Crystal record: Cd2MgZn3S2Se4 (P1)

Cd2MgZn3S2Se4 was modelled from CdZn2SSe2 (Imm2; itself made from ZnSe by substitution) by replacing 25% of the Zn by Mg in an ordered pattern.

Structure relaxed by HSE06 in our DFT code. Also run on that structure: PBEsol+U (VASP; U = 7.5 eV on Zn d). Relaxed separately: r2SCAN (our DFT code).

Computing times, on virtual CPUs of a shared AMD EPYC server
Method | k-points | One run
HSE06 (our DFT code) | 3×3×3 | 1.9 min on 2 CPUs
r2SCAN (our DFT code) | 4×4×4 | 3.5 min on 1 CPU
PBEsol+U (VASP) | 4×4×4 | not given
r2SCAN+D4 (our DFT code) | 4×4×4 | 2.3 min on 2 CPUs
One run is the wall time to compute the 12-atom cell from scratch, at fixed geometry with those k-points, plus any analysis of its bands, orbitals and charges, which differs between methods. Semilocal runs correct the energies, forces and stresses of HSE06 (our DFT code) for a coarse k-mesh, and a single run's time leaves them out.

The formation energy's elemental references include the S8 molecule. The HSE06 k-mesh is coarse, which can put its gap about 0.05 eV off.

data_Cd2MgZn3S2Se4
_symmetry_space_group_name_H-M 'P1'
_symmetry_Int_Tables_number 1
_cell_length_a 7.082
_cell_length_b 7.089
_cell_length_c 7.117
_cell_angle_alpha 99.77
_cell_angle_beta 99.65
_cell_angle_gamma 119.71
loop_
_atom_site_label
_atom_site_fract_x
_atom_site_fract_y
_atom_site_fract_z
S1 0.3897 0.3799 0.1146
S2 0.8872 0.8896 0.6122
Mg1 0.3332 0.6589 0.0031
Zn1 0.8342 0.1614 0.5031
Zn2 0.1577 0.8354 0.5026
Zn3 0.6609 0.3326 0.0041
Se1 0.1922 0.5408 0.6213
Se2 0.7037 0.0508 0.1349
Se3 0.5424 0.1936 0.633
Se4 0.0342 0.6965 0.1337
Cd1 0.0059 0.0061 0.9928
Cd2 0.5086 0.5044 0.4945

Method | Band gap (eV) | Formation energy (eV/atom) | Volume per atom (Å³) | Harmonic-mean electron mass (m_e)
HSE06 | 2.38 | −0.943 | 24.36 | n/a
r2SCAN | 1.90 | −0.952 | 24.08 | 0.151
PBEsol+U | 1.41 | n/a | n/a | n/a

In HSE06 the gap is direct in this ordered cell.

At 0 K, HSE06 finds no imaginary vibration at the zone centre. Its HSE06 energy of mixing from CdZn2SSe2 and CdMg2SSe2 in the Imm2 structure is +4 meV/atom.